Trigonal Nb3VSi2C2 from first principles

This crystal was modelled from Nb3VGa2C2 (P3m1) by replacing Ga by Si.

How was it computed?
We optimised the atoms and lattice with plane-wave r2SCAN in our DFT code, keeping the symmetry. For comparison we relaxed it with PBEsol (our DFT code).

Computing times, on virtual CPUs of a shared AMD EPYC server
Method | k-points | One run
r2SCAN (our DFT code) | 13×13×3 | 52 s on 1 CPU
PBEsol (our DFT code) | 13×13×3 | 35 s on 1 CPU
TPSS (VASP) | 13×13×3 | not given
MS-B86bl (VASP) | 13×13×3 | not given
HSE06 (our DFT code) | 11×11×3 | 98 s on 4 CPUs
One run is the wall time to compute the 8-atom cell from scratch, at fixed geometry with those k-points, plus any analysis of its bands, orbitals and charges, which differs between methods.

The formation energy's elemental references include diamond-cubic C. The resistivity is only the part that phonons cause in a perfect, ordered crystal, by the Boltzmann equation with harmonic phonons and no thermal expansion. In tests, half of 74 compounds measured 1.1 to 2 times r2SCAN's value, or 1.2 to 2.1 times PBEsol's, in part from their defects. A quarter measured more, carbides often several times as much, and a few about a third less than was computed. The mean over directions is the inverse of the mean conductivity, and is near a polycrystal's value.

Where are the atoms?
data_Nb3VSi2C2
_symmetry_space_group_name_H-M 'P3m1'
_symmetry_Int_Tables_number 156
_cell_length_a 3.167
_cell_length_b 3.167
_cell_length_c 12.211
_cell_angle_alpha 90
_cell_angle_beta 90
_cell_angle_gamma 120
loop_
_atom_site_label
_atom_site_fract_x
_atom_site_fract_y
_atom_site_fract_z
C1 0.6667 0.3333 0.4216
C2 0.6667 0.3333 0.9057
V1 0.3333 0.6667 0.8214
Si1 0 0 0.6798
Si2 0.3333 0.6667 0.1643
Nb1 0 0 0.0065
Nb2 0 0 0.3218
Nb3 0.3333 0.6667 0.5216

What does the calculation predict?
Formation energy (eV/atom): r2SCAN gives −0.605, PBEsol gives −0.621
Volume per atom (Å³): r2SCAN gives 13.26, PBEsol gives 13.01
Resistivity from phonons at 300 K (mean over directions), in μΩ cm: r2SCAN gives 23.1, PBEsol gives 22.4
Bulk modulus (GPa): PBEsol gives 219

It has no band gap in r2SCAN, and the states at the Fermi level are mainly Nb d and V d. It has none in HSE06 either.

What is known of its stability?
At 0 K, r2SCAN finds no imaginary vibration in a supercell of 400 atoms, though the machine-learned potential SevenNet-0 finds it unstable, with imaginary vibration in a supercell of 32 atoms (down to 172i cm⁻¹).